Relaxed structures: Na3SbO4

In Na3SbO4, one Sb atom in 4 was replaced by P, Ge or Sn. All runs used one cell of 32 atoms, in which the atoms and the lattice relaxed.

P substituting for Sb in Na3SbO4 (P-43n), 1 in 4, relaxed in r2SCAN (VASP):
{"group": "F23", "cell": {"a": 12.25}, "sites": [["Na", "48h", 0.0065, 0.1294, 0.7492], ["O", "16e", 0.0888, 0.0888, 0.5888], ["O", "16e", 0.089, 0.089, 0.089], ["O", "16e", 0.1608, 0.1608, 0.3392], ["O", "16e", 0.1767, 0.1767, 0.8233], ["P", "4d", 0.25, 0.25, 0.75], ["Sb", "4a", 0, 0, 0], ["Sb", "4b", 0, 0, 0.5], ["Sb", "4c", 0.25, 0.25, 0.25]]}

P substituting for Sb in Na3SbO4 (P-43n), 1 in 4, relaxed in PBEsol (VASP):
{"group": "F23", "cell": {"a": 12.322}, "sites": [["Na", "48h", 0.0064, 0.1295, 0.749], ["O", "16e", 0.0888, 0.0888, 0.5888], ["O", "16e", 0.0891, 0.0891, 0.0891], ["O", "16e", 0.1608, 0.1608, 0.3392], ["O", "16e", 0.1766, 0.1766, 0.8234], ["P", "4d", 0.25, 0.25, 0.75], ["Sb", "4a", 0, 0, 0], ["Sb", "4b", 0, 0, 0.5], ["Sb", "4c", 0.25, 0.25, 0.25]]}

Ge substituting for Sb in Na3SbO4 (P-43n), 1 in 4, spin-polarized, relaxed in r2SCAN (VASP):
{"group": "F23", "cell": {"a": 12.33}, "sites": [["Ge", "4d", 0.25, 0.25, 0.75], ["Na", "48h", 0.0024, 0.1274, 0.7495], ["O", "16e", 0.0884, 0.0884, 0.5884], ["O", "16e", 0.0886, 0.0886, 0.0886], ["O", "16e", 0.1614, 0.1614, 0.3386], ["O", "16e", 0.1672, 0.1672, 0.8328], ["Sb", "4a", 0, 0, 0], ["Sb", "4b", 0, 0, 0.5], ["Sb", "4c", 0.25, 0.25, 0.25]]}

Ge substituting for Sb in Na3SbO4 (P-43n), 1 in 4, spin-polarized, relaxed in PBEsol (VASP):
{"group": "F23", "cell": {"a": 12.398}, "sites": [["Ge", "4d", 0.25, 0.25, 0.75], ["Na", "48h", 0.003, 0.1273, 0.7496], ["O", "16e", 0.0885, 0.0885, 0.5885], ["O", "16e", 0.0886, 0.0886, 0.0886], ["O", "16e", 0.1613, 0.1613, 0.3387], ["O", "16e", 0.1674, 0.1674, 0.8326], ["Sb", "4a", 0, 0, 0], ["Sb", "4b", 0, 0, 0.5], ["Sb", "4c", 0.25, 0.25, 0.25]]}

Sn substituting for Sb in Na3SbO4 (P-43n), 1 in 4, spin-polarized, relaxed in r2SCAN (VASP):
{"group": "F23", "cell": {"a": 12.405}, "sites": [["Na", "48h", 0.0004, 0.1247, 0.2497], ["O", "16e", 0.0881, 0.0881, 0.5881], ["O", "16e", 0.0881, 0.0881, 0.0881], ["O", "16e", 0.1584, 0.1584, 0.8416], ["O", "16e", 0.1619, 0.1619, 0.3381], ["Sb", "4a", 0, 0, 0], ["Sb", "4b", 0, 0, 0.5], ["Sb", "4c", 0.25, 0.25, 0.25], ["Sn", "4d", 0.25, 0.25, 0.75]]}

Sn substituting for Sb in Na3SbO4 (P-43n), 1 in 4, spin-polarized, relaxed in PBEsol (VASP):
{"group": "F23", "cell": {"a": 12.468}, "sites": [["Na", "48h", 0.0001, 0.1249, 0.2497], ["O", "16e", 0.0882, 0.0882, 0.5882], ["O", "16e", 0.0882, 0.0882, 0.0882], ["O", "16e", 0.1587, 0.1587, 0.8413], ["O", "16e", 0.1618, 0.1618, 0.3382], ["Sb", "4a", 0, 0, 0], ["Sb", "4b", 0, 0, 0.5], ["Sb", "4c", 0.25, 0.25, 0.25], ["Sn", "4d", 0.25, 0.25, 0.75]]}
